Relaxed structures: Sn2GeSiO8

One point defect at a time was put into Sn2GeSiO8: O vacancy (next to 1 Ge and 2 Sn); Sn vacancy. The perfect cell has 24 atoms. Its lattice was held, and the atoms relaxed.

A neutral O vacancy (next to 1 Ge and 2 Sn) in Sn2GeSiO8 (Cmmm), 24-atom cell, relaxed in PBEsol (VASP):
{"group": "Imm2", "cell": {"a": 6.491, "b": 12.042, "c": 6.362}, "sites": [["Ge", "2a", 0, 0, 0.4954], ["Ge", "2b", 0, 0.5, 0.5064], ["O", "2a", 0, 0, 0.203], ["O", "2a", 0, 0, 0.7891], ["O", "2b", 0, 0.5, 0.7863], ["O", "4d", 0, 0.2478, 0.2201], ["O", "4d", 0, 0.2583, 0.7847], ["O", "8e", 0.1787, 0.1312, 0.5044], ["O", "8e", 0.1793, 0.3709, 0.486], ["Si", "4d", 0, 0.2497, 0.5036], ["Sn", "4d", 0, 0.1296, 0.9923], ["Sn", "4d", 0, 0.3824, 0.0242]]}

A neutral Sn vacancy in Sn2GeSiO8 (Cmmm), 24-atom cell, spin-polarized, relaxed in PBEsol (VASP):
23
Lattice="6.3622 0 0 0 -6.4912 0 -3.1811 3.2456 -6.021" pbc="T T T"
O -1.807 -3.246 -5.977
Si 0 -3.246 -5.959
O 1.807 -3.246 -5.977
Sn 0 0 -4.741
O 0 -2.063 -4.648
O 3.181 -1.178 -4.574
O 3.181 1.178 -4.574
O 0 2.063 -4.648
Sn 3.181 -3.246 -4.353
O -1.306 0 -3.069
O 1.306 0 -3.069
Ge 3.181 0 -3.07
Ge 0 -3.246 -3.004
O 1.778 -3.246 -2.934
O 4.584 -3.246 -2.934
Sn 0 0 -1.488
O 3.181 -5.446 -1.414
O 0 -4.425 -1.401
O 0 -2.066 -1.401
O 3.181 -1.045 -1.414
O 1.696 -3.246 -0.056
O 4.666 -3.246 -0.056
Si 0 -3.246 -0.012
